Relaxed structures: CTa2

Films of CTa2 with (11-20) faces were cut to different thicknesses. Each has the bulk's composition, and bare surfaces. The in-plane lattice was held at the bulk's, and all atoms relaxed.

The (11-20) surface of CTa2 (P-3m1), 4.6 Å film, relaxed in PBEsol (GPAW):
9
Lattice="4.9243 0 0 0 5.3652 0 0 0 16.0966" pbc="T T F"
C 0 2.683 6.545
Ta 1.161 0.97 6.614
Ta 3.763 4.395 6.614
C 0 0 8.048
Ta 3.612 1.756 8.048
Ta 1.312 3.61 8.048
Ta 1.161 0.97 9.483
Ta 3.763 4.395 9.483
C 0 2.683 9.551

The (11-20) surface of CTa2 (P-3m1), 6.2 Å film, relaxed in PBEsol (GPAW):
12
Lattice="4.9243 0 0 0 5.3652 0 0 0 17.645" pbc="T T F"
C 0 2.683 6.537
Ta 1.197 0.972 6.607
Ta 3.728 4.393 6.607
Ta 3.665 1.764 8.016
Ta 1.26 3.601 8.016
C 0 0 8.063
Ta 1.26 0.918 9.629
C 0 2.683 9.582
Ta 3.665 4.447 9.629
Ta 3.728 1.711 11.038
Ta 1.197 3.654 11.038
C 0 0 11.108

The (11-20) surface of CTa2 (P-3m1), 7.7 Å film, relaxed in PBEsol (GPAW):
15
Lattice="4.9243 0 0 0 5.3652 0 0 0 19.1933" pbc="T T F"
Ta 1.177 0.953 6.594
C 0 2.683 6.556
Ta 3.748 4.413 6.594
C 0 0 8.048
Ta 3.637 1.767 8.012
Ta 1.287 3.599 8.012
Ta 1.208 0.906 9.597
C 0 2.683 9.597
Ta 3.716 4.459 9.597
C 0 0 11.145
Ta 3.637 1.767 11.181
Ta 1.287 3.599 11.181
Ta 1.177 0.953 12.599
C 0 2.683 12.637
Ta 3.748 4.413 12.599
